Relaxed structures: GeSi5N8

One point defect at a time was put into GeSi5N8: N vacancy (next to 3 Si); Si vacancy (site 1 of 2); O interstitial. The perfect cell has 28 atoms. Its lattice was held, and the atoms relaxed.

A neutral O interstitial in GeSi5N8 (I-4), 28-atom cell, relaxed in PBE (VASP):
29
Lattice="0 0 6.5357 -6.5357 0 0 0 -6.5855 0" pbc="T T T"
N -4.699 -2.657 0.128
N -4.992 -5.528 0.204
Si -1.583 -4.066 0.797
N -3.126 -0.774 1.236
N -0.165 -1.115 1.412
Si -3.94 -5.805 1.588
Si -5.646 -2.474 1.58
N -3.063 -4.267 1.691
N -0.132 -3.89 1.786
Si -1.692 -1.103 2.177
O -2.001 -6.182 2.733
N -5.036 -5.926 2.987
N -4.708 -2.211 3.015
Si -6.375 -4.808 3.261
Ge -3.247 -3.337 3.266
N -1.741 -2.286 3.422
N -1.309 -5.538 3.767
Si -4.864 -0.774 3.991
N -6.229 -3.85 4.703
N -3.508 -4.352 4.775
Si -0.735 -2.449 4.841
Si -2.469 -5.699 5.04
N -6.295 -1.01 4.968
N -3.422 -0.609 5.003
Si -4.892 -4.107 5.756
N -1.79 -2.67 6.242
N -1.458 -5.516 6.415
Si -3.274 -1.707 6.362
Ge -6.481 -6.573 6.502
